Ga4Si (I4/m)

Ga4Si was modelled from Al4Si (I4/m) by replacing Al by Ga.

Our DFT code relaxed the cell in PBEsol, with our DFT code's soft PAW datasets, plane waves to 420 eV, Gaussian smearing of 0.1 eV. A copy was also relaxed with the hybrid HSE06 (our DFT code).

Computing times, on virtual CPUs of a shared AMD EPYC server
Method | k-points | One run
PBEsol (our DFT code) | 10×10×10 | 25 s on 1 CPU
r2SCAN (our DFT code) | 10×10×10 | 45 s on 1 CPU
HSE06 (our DFT code) | 8×8×8 | 44 s on 4 CPUs
HISS (our DFT code) | 8×8×8 | 36 s on 4 CPUs
One run is the wall time to compute the 5-atom cell from scratch, at fixed geometry with those k-points, plus any analysis of its bands, orbitals and charges, which differs between methods.

A machine-learned potential finds that this structure, once disturbed, distorts and gains at least 44 meV per atom. PBEsol: This metal's shear constants change too much with the k-mesh or smearing to give. The plasma energy is the unscreened one, from the bands' slopes on the Fermi surface, which was sampled on a fine grid of its own, and not on the k-mesh. It is not the plasmon's energy, which is shifted by transitions between bands. Among metals that have been measured, Drude fits to optical data mostly come within 10% of such values for simple and noble metals. They are up to about 40% lower for transition metals and their compounds, and lower still for strongly correlated ones. The mean over directions is a root mean square. The product ρλ of resistivity and mean free path follows from the Fermi surface alone, which was sampled on a fine grid of its own, and not on the k-mesh. It assumes one mean free path λ for all electrons, and gives neither ρ nor λ by itself. The smaller it is, the less resistivity a thin film's or wire's surfaces add. As a guide to real films it is rough: among metals that have been measured, fits to resistivity against thickness match it for some, and are larger for most, at times tenfold. The mean over directions is a harmonic one. HSE06 tends to make a metal's bands too wide and its moments too large, so a GGA is often nearer to measurement.

Tetragonal, I4/m (No. 87), with a = 6.792 Å, c = 3.705 Å
Ga 8h (0.208, 0.405, 0)
Si 2a (0, 0, 0)

Property | Method and value
Formation energy (eV/atom) | PBEsol gives 0.129, HSE06 gives 0.220
Volume per atom (Å³) | PBEsol gives 17.09, HSE06 gives 17.75
Drude plasma energy (mean over directions), in eV | PBEsol gives 12.19
Resistivity times mean free path, ρλ (mean over directions), in 10⁻¹⁶ Ω m² | PBEsol gives 5.34

It has no band gap in PBEsol, and the states at the Fermi level are mainly Ga p and Ga s. It has none in HSE06 or HISS either. BLYP in the program VASP has no result, as its relaxation didn't settle in 14 steps.

At 0 K, the hybrid HISS in our DFT code finds no imaginary vibration at the zone centre, though the machine-learned potential MACE-MPA-0 finds almost no stiffness against one strain. In PBEsol it is unstable against its elements.